Relaxed structures: TiTaFeCo

Films of TiTaFeCo with (110) faces were cut to different thicknesses. Each has the bulk's composition, and bare surfaces. The in-plane lattice was held at the bulk's, and all atoms relaxed.

The (110) surface of TiTaFeCo (F-43m), 4.2 Å film, spin-polarized, relaxed in r2SCAN (doubtful):
8
Lattice="6.0479 0 0 0 4.2765 0 0 0 15.111" pbc="T T F"
Ta 0.001 2.138 6.494
Ti 3.017 2.138 6.458
Co 1.462 0 6.716
Fe 4.592 0 6.765
Fe 1.568 2.138 8.346
Co 4.486 2.138 8.395
Ta 3.025 0 8.617
Ti 6.041 0 8.653

The (110) surface of TiTaFeCo (F-43m), 4.2 Å film, spin-polarized, relaxed in PBEsol:
8
Lattice="5.9707 0 0 0 4.2219 0 0 0 15.111" pbc="T T F"
Ti 2.976 2.111 6.484
Ta 5.97 2.111 6.499
Co 1.45 0 6.726
Fe 4.531 0 6.788
Fe 1.546 2.111 8.323
Co 4.435 2.111 8.385
Ta 2.985 0 8.612
Ti 5.961 0 8.627

The (110) surface of TiTaFeCo (F-43m), 4.2 Å film, spin-polarized, relaxed in r2SCAN+rVV10 (doubtful):
8
Lattice="6.029 0 0 0 4.2632 0 0 0 15.111" pbc="T T F"
Ta 0.001 2.132 6.49
Ti 3.009 2.132 6.454
Co 1.461 0 6.716
Fe 4.574 0 6.764
Fe 1.559 2.132 8.347
Co 4.475 2.132 8.395
Ta 3.015 0 8.621
Ti 6.023 0 8.657

The (110) surface of TiTaFeCo (F-43m), 6.3 Å film, spin-polarized, relaxed in r2SCAN (doubtful):
12
Lattice="6.0479 0 0 0 4.2765 0 0 0 17.2219" pbc="T T F"
Ti 3.033 2.138 6.405
Ta 0.027 2.138 6.487
Co 1.477 0 6.657
Fe 4.567 0 6.654
Ta 3.015 0 8.611
Ti 6.027 0 8.611
Fe 1.47 2.138 8.611
Co 4.543 2.138 8.611
Co 1.477 0 10.565
Fe 4.567 0 10.568
Ta 0.027 2.138 10.735
Ti 3.033 2.138 10.817

The (110) surface of TiTaFeCo (F-43m), 6.3 Å film, spin-polarized, relaxed in PBEsol:
12
Lattice="5.9707 0 0 0 4.2219 0 0 0 17.2219" pbc="T T F"
Ti 3.013 2.111 6.421
Ta 0.005 2.111 6.495
Co 1.457 0 6.703
Fe 4.505 0 6.711
Ta 2.98 0 8.611
Ti 5.948 0 8.611
Fe 1.463 2.111 8.611
Co 4.488 2.111 8.611
Co 1.457 0 10.519
Fe 4.505 0 10.511
Ta 0.005 2.111 10.727
Ti 3.013 2.111 10.801

The (110) surface of TiTaFeCo (F-43m), 6.3 Å film, spin-polarized, relaxed in r2SCAN+rVV10 (doubtful):
12
Lattice="6.029 0 0 0 4.2632 0 0 0 17.2219" pbc="T T F"
Ti 3.023 2.132 6.404
Ta 0.025 2.132 6.487
Co 1.474 0 6.661
Fe 4.552 0 6.658
Ta 3.007 0 8.611
Ti 6.009 0 8.611
Fe 1.466 2.132 8.611
Co 4.531 2.132 8.611
Co 1.474 0 10.561
Fe 4.552 0 10.564
Ta 0.025 2.132 10.735
Ti 3.023 2.132 10.817

The (110) surface of TiTaFeCo (F-43m), 8.4 Å film, spin-polarized, relaxed in r2SCAN (doubtful):
16
Lattice="6.0479 0 0 0 4.2765 0 0 0 19.3329" pbc="T T F"
Ti 3.042 2.138 6.393
Ta 0.019 2.138 6.466
Co 1.475 0 6.66
Fe 4.571 0 6.67
Ta 3.019 0 8.59
Ti 6.036 0 8.581
Fe 1.496 2.138 8.559
Co 4.533 2.138 8.563
Ta 6.043 2.138 10.743
Co 1.509 0 10.77
Fe 4.52 0 10.774
Ti 3.012 2.138 10.752
Fe 1.547 2.138 12.663
Co 4.499 2.138 12.673
Ti 0.018 0 12.94
Ta 3.043 0 12.867

The (110) surface of TiTaFeCo (F-43m), 8.4 Å film, spin-polarized, relaxed in PBEsol:
16
Lattice="5.9707 0 0 0 4.2219 0 0 0 19.3329" pbc="T T F"
Ti 3.013 2.111 6.429
Ta 0.003 2.111 6.484
Co 1.458 0 6.718
Fe 4.511 0 6.745
Ta 2.98 0 8.609
Ti 5.959 0 8.59
Fe 1.482 2.111 8.569
Co 4.477 2.111 8.588
Co 1.492 0 10.745
Ti 2.974 2.111 10.743
Ta 5.965 2.111 10.724
Fe 4.467 0 10.764
Fe 1.525 2.111 12.588
Co 4.443 2.111 12.615
Ta 2.989 0 12.849
Ti 0.027 0 12.904

The (110) surface of TiTaFeCo (F-43m), 8.4 Å film, spin-polarized, relaxed in r2SCAN+rVV10 (doubtful):
16
Lattice="6.029 0 0 0 4.2632 0 0 0 19.3329" pbc="T T F"
Ti 3.033 2.132 6.396
Ta 0.018 2.132 6.469
Co 1.472 0 6.668
Fe 4.556 0 6.677
Ta 3.01 0 8.595
Ti 6.018 0 8.585
Fe 1.491 2.132 8.565
Co 4.519 2.132 8.567
Ti 3.003 2.132 10.748
Ta 6.024 2.132 10.738
Co 1.505 0 10.765
Fe 4.506 0 10.768
Fe 1.541 2.132 12.656
Co 4.486 2.132 12.665
Ti 0.018 0 12.937
Ta 3.033 0 12.864
